Relaxed structures: Cu2ZnSnS4

In Cu2ZnSnS4, one Sn atom in 4 was replaced by V or Ga. All runs used one cell of 32 atoms, in which the atoms and the lattice relaxed.

V substituting for Sn in Cu2ZnSnS4 (I-4), 1 in 4, spin-polarized, relaxed in r2SCAN (VASP):
{"group": "I-4", "cell": {"a": 7.605, "c": 21.543}, "sites": [["Cu", "4e", 0, 0, 0.2517], ["Cu", "4f", 0, 0.5, 0.5016], ["Cu", "8g", 0.2444, 0.7508, 0.8771], ["S", "8g", 0.0027, 0.241, 0.6837], ["S", "8g", 0.0032, 0.7384, 0.4355], ["S", "8g", 0.0034, 0.7532, 0.94], ["S", "8g", 0.0038, 0.2372, 0.1857], ["Sn", "2b", 0, 0, 0.5], ["Sn", "2c", 0, 0.5, 0.25], ["Sn", "2d", 0, 0.5, 0.75], ["V", "2a", 0, 0, 0], ["Zn", "8g", 0.2437, 0.2475, 0.8771]]}

V substituting for Sn in Cu2ZnSnS4 (I-4), 1 in 4, spin-polarized, relaxed in PBE (Quantum ESPRESSO):
{"group": "I-4", "cell": {"a": 7.685, "c": 21.728}, "sites": [["Cu", "4e", 0, 0, 0.2524], ["Cu", "4f", 0, 0.5, 0.5013], ["Cu", "8g", 0.2436, 0.7525, 0.8776], ["S", "8g", 0.003, 0.7554, 0.941], ["S", "8g", 0.0039, 0.7372, 0.4354], ["S", "8g", 0.0041, 0.2353, 0.1858], ["S", "8g", 0.0046, 0.2407, 0.683], ["Sn", "2b", 0, 0, 0.5], ["Sn", "2c", 0, 0.5, 0.25], ["Sn", "2d", 0, 0.5, 0.75], ["V", "2a", 0, 0, 0], ["Zn", "8g", 0.2443, 0.2477, 0.8768]]}

Ga substituting for Sn in Cu2ZnSnS4 (I-4), 1 in 4, relaxed in r2SCAN (VASP):
{"group": "I-4", "cell": {"a": 7.595, "c": 21.606}, "sites": [["Cu", "4e", 0, 0, 0.2514], ["Cu", "4f", 0, 0.5, 0.5011], ["Cu", "8g", 0.2454, 0.7503, 0.8766], ["Ga", "2a", 0, 0, 0], ["S", "8g", 0.0018, 0.2401, 0.6841], ["S", "8g", 0.0035, 0.738, 0.4353], ["S", "8g", 0.0043, 0.7505, 0.9395], ["S", "8g", 0.0047, 0.2373, 0.1855], ["Sn", "2b", 0, 0, 0.5], ["Sn", "2c", 0, 0.5, 0.25], ["Sn", "2d", 0, 0.5, 0.75], ["Zn", "8g", 0.2422, 0.2468, 0.8776]]}

Ga substituting for Sn in Cu2ZnSnS4 (I-4), 1 in 4, relaxed in PBE (Quantum ESPRESSO):
{"group": "I-4", "cell": {"a": 7.673, "c": 21.833}, "sites": [["Cu", "4e", 0, 0, 0.2514], ["Cu", "4f", 0, 0.5, 0.5007], ["Cu", "8g", 0.2452, 0.7514, 0.8766], ["Ga", "2a", 0, 0, 0], ["S", "8g", 0.0034, 0.2389, 0.684], ["S", "8g", 0.0045, 0.7369, 0.4351], ["S", "8g", 0.0045, 0.7495, 0.9395], ["S", "8g", 0.0047, 0.236, 0.1853], ["Sn", "2b", 0, 0, 0.5], ["Sn", "2c", 0, 0.5, 0.25], ["Sn", "2d", 0, 0.5, 0.75], ["Zn", "8g", 0.2426, 0.2479, 0.8776]]}
